Cs4HfZrI7Br5 (P1)

This crystal was modelled from Cs4HfZrI12 (R-3m; itself made from Cs2HfI6 by substitution) by replacing 41.7% of the I by Br in an ordered pattern.

PBEsol: plane-wave DFT (our DFT code), gave the structure
HSE06@PBE: hybrid DFT (GPAW), at the PBEsol geometry

Computing times, on virtual CPUs of a shared Intel Xeon (Granite Rapids) server
Method | k-points | One run
PBEsol (our DFT code) | 3×3×3 | 7.5 min on 2 CPUs
r2SCAN (our DFT code) | 3×3×3 | 3.3 min on 2 CPUs
HSE06@PBE (GPAW) | 2×2×2 | not given
One run is the wall time to compute the 18-atom cell from scratch, at fixed geometry with those k-points, plus any analysis of its bands, orbitals and charges, which differs between methods.

Spin-orbit coupling is left out of the properties listed below, though the crystal holds I. The formation energy's elemental references include the Br2 molecule and the I2 molecule.

Triclinic, P1 (No. 1), with a = 7.934 Å, b = 7.941 Å, c = 13.650 Å, α = 74.8°, β = 74.7°, γ = 61.1°
Zr (0.499, 0.510, 0.4962)
Br (0.617, 0.629, 0.6134), (0.880, 0.885, 0.8831), (0.117, 0.110, 0.1199), (0.384, 0.384, 0.3811), (0.386, 0.850, 0.3791)
I (0.371, 0.876, 0.8755), (0.125, 0.631, 0.6235), (0.874, 0.373, 0.8779), (0.624, 0.135, 0.6246), (0.880, 0.373, 0.3739), (0.624, 0.120, 0.1272), (0.122, 0.623, 0.1235)
Cs (0.375, 0.374, 0.8751), (0.132, 0.126, 0.6214), (0.874, 0.876, 0.3751), (0.617, 0.627, 0.1285)
Hf (0.998, 0.998, 0.0008)

Property | PBEsol | HSE06@PBE
Band gap (eV) | 1.81 | 3.08
Formation energy (eV/atom) | −1.618 | n/a
Volume per atom (Å³) | 39.81 | n/a

In PBEsol the gap is nearly direct; the valence edge is mainly I p; the conduction edge is mainly Zr d.

At 0 K, the machine-learned potential PET-OMat-S+D3(BJ) finds a vibration that is very soft or unstable. Its PBEsol energy of mixing from Cs4HfZrI12 and Cs4HfZrBr12 in the R-3m structure is +6 meV/atom.